Sb2WS6 (Aea2)

Sb2WS6 was modelled from Bi2WO6 (Aea2) by replacing Bi by Sb, then replacing O by S.

How was it computed?
PBEsol: plane-wave DFT (VASP), gave the structure
PET-OMAD-S: machine-learned potential, relaxed for itself

Computing times, on virtual CPUs of a shared Intel Xeon server
Method | k-points | One run
PBEsol (VASP) | 5×5×5 | 2.2 min on 6 CPUs
PET-OMAD-S | n/a | under 1 s on 1 CPU
One run is the wall time to compute the 18-atom cell from scratch, at fixed geometry with those k-points, plus any analysis of its bands, orbitals and charges, which differs between methods.

A machine-learned potential finds that this structure, once disturbed, distorts and gains at least 92 meV per atom. Spin-orbit coupling is left out of the properties listed below, though the crystal holds W. The formation energy's elemental references include the S8 molecule.

Where are the atoms?
The crystal is orthorhombic (Aea2). Its primitive cell in extended XYZ format, in Å:
18
Lattice="0 6.8407 0 3.3011 0 9.1643 3.3011 0 -9.1643" pbc="T T T"
S 3.719 3.89 2.203
S 3.719 2.951 -2.203
S 3.719 6.371 -6.961
S 3.719 0.469 6.961
S 5.139 5.122 -0.436
S 5.139 1.719 0.436
S 1.658 1.571 4.295
S 1.658 5.27 -4.295
S 4.959 1.85 4.295
S 4.959 4.991 -4.295
S 1.838 1.702 0.436
S 1.838 5.139 -0.436
W 3.095 3.42 0
W 6.397 0 0
Sb 3.088 6.236 3.257
Sb 3.088 0.605 -3.257
Sb 3.088 4.025 -5.907
Sb 3.088 2.815 5.907

What does the calculation predict?
Property | PBEsol | PET-OMAD-S
Band gap (eV) | 0.49 | n/a
Formation energy (eV/atom) | −0.203 | n/a
Volume per atom (Å³) | 22.99 | 22.94

In PBEsol the gap is nearly direct; the valence edge is mainly S p; the conduction edge is mainly W d and S p.

What is known of its stability?
At 0 K, PET-OMAD-S finds it unstable, with imaginary vibration at the zone centre (down to 63i cm⁻¹).